Relaxed structures: TiSnS2Se2

One point defect at a time was put into TiSnS2Se2: Sn-on-Se antisite (next to 3 Sn); Se vacancy (next to 3 Ti); Sn interstitial. The perfect cell has 24 atoms. Its lattice was held, and the atoms relaxed.

A neutral Sn-on-Se antisite (next to 3 Sn) in TiSnS2Se2 (P3m1), 24-atom cell, relaxed in r2SCAN+D3(BJ) (VASP):
24
Lattice="7.2453 0 0 -3.6227 6.2746 0 0 0 12.0428" pbc="T T T"
Sn 0.128 4.36 0.959
Sn 5.668 0.988 1.218
Sn 3.76 4.036 1.337
Sn 1.712 1.086 1.401
Se 1.878 4.999 2.894
Se -1.519 4.91 2.974
Se 3.832 1.971 3.082
Sn -0.67 2.348 3.871
Se 3.555 0.034 6.154
Se 7.167 0.059 6.158
Se 1.717 3.158 6.171
Se 5.349 3.182 6.242
Ti 3.524 2.076 7.704
Ti 1.781 5.24 7.712
Ti -1.833 5.317 7.686
Ti -0.047 2.122 7.791
S 3.558 4.212 8.929
S 1.742 1.077 9.012
S 5.363 1.069 8.974
S -0.065 4.237 8.989
S 3.674 0.218 11.85
S -1.683 3.138 11.77
S 1.905 3.112 11.807
S -3.469 6.035 11.798

A neutral Sn-on-Se antisite (next to 3 Sn) in TiSnS2Se2 (P3m1), 24-atom cell, relaxed in rev-vdW-DF2 (VASP):
24
Lattice="7.2618 0 0 -3.6309 6.2889 0 0 0 11.9755" pbc="T T T"
Sn 0.134 4.359 0.944
Sn 5.68 0.977 1.21
Sn 3.779 4.036 1.343
Sn 1.74 1.086 1.4
Se 1.874 4.985 2.927
Se -1.518 4.934 2.998
Se 3.865 1.961 3.113
Sn -0.545 2.352 3.88
Se 3.529 0.053 6.09
Se 7.153 0.073 6.092
Se 1.692 3.174 6.109
Se 5.325 3.209 6.191
Ti 3.534 2.067 7.681
Ti 1.784 5.248 7.658
Ti -1.824 5.33 7.656
Ti -0.064 2.133 7.753
S 5.353 1.077 8.938
S 3.542 4.236 8.887
S 1.719 1.089 8.974
S -0.084 4.258 8.952
S 3.682 0.216 11.739
S -1.683 3.131 11.669
S 1.931 3.116 11.699
S -3.46 6.039 11.703

A neutral Sn interstitial in TiSnS2Se2 (P3m1), 24-atom cell, relaxed in r2SCAN+D3(BJ) (VASP):
{"group": "P3m1", "cell": {"a": 7.245, "c": 12.043}, "sites": [["S", "1a", 0, 0, 0.7344], ["S", "1c", "2/3", "1/3", 0.9946], ["S", "3d", 0.1604, 0.3208, 0.9994], ["S", "3d", 0.5002, 0.0004, 0.7274], ["Se", "1b", "1/3", "2/3", 0.2525], ["Se", "1c", "2/3", "1/3", 0.5032], ["Se", "3d", 0.1636, 0.3271, 0.4912], ["Se", "3d", 0.3435, 0.1717, 0.26], ["Sn", "1a", 0, 0, 0.1381], ["Sn", "1b", "1/3", "2/3", 0.8604], ["Sn", "3d", 0.5018, 0.0036, 0.1208], ["Ti", "1b", "1/3", "2/3", 0.6022], ["Ti", "3d", 0.3234, 0.1617, 0.6211]]}

A neutral Sn interstitial in TiSnS2Se2 (P3m1), 24-atom cell, relaxed in rev-vdW-DF2 (VASP):
{"group": "P3m1", "cell": {"a": 7.262, "c": 11.975}, "sites": [["S", "1a", 0, 0, 0.7356], ["S", "1c", "2/3", "1/3", 0.9901], ["S", "3d", 0.1581, 0.3162, 0.9971], ["S", "3d", 0.5011, 0.0022, 0.727], ["Se", "1b", "1/3", "2/3", 0.2546], ["Se", "1c", "2/3", "1/3", 0.5012], ["Se", "3d", 0.1635, 0.327, 0.4889], ["Se", "3d", 0.3472, 0.1736, 0.2645], ["Sn", "1a", 0, 0, 0.1435], ["Sn", "1b", "1/3", "2/3", 0.8624], ["Sn", "3d", 0.502, 0.004, 0.1199], ["Ti", "1b", "1/3", "2/3", 0.6016], ["Ti", "3d", 0.323, 0.1615, 0.6213]]}
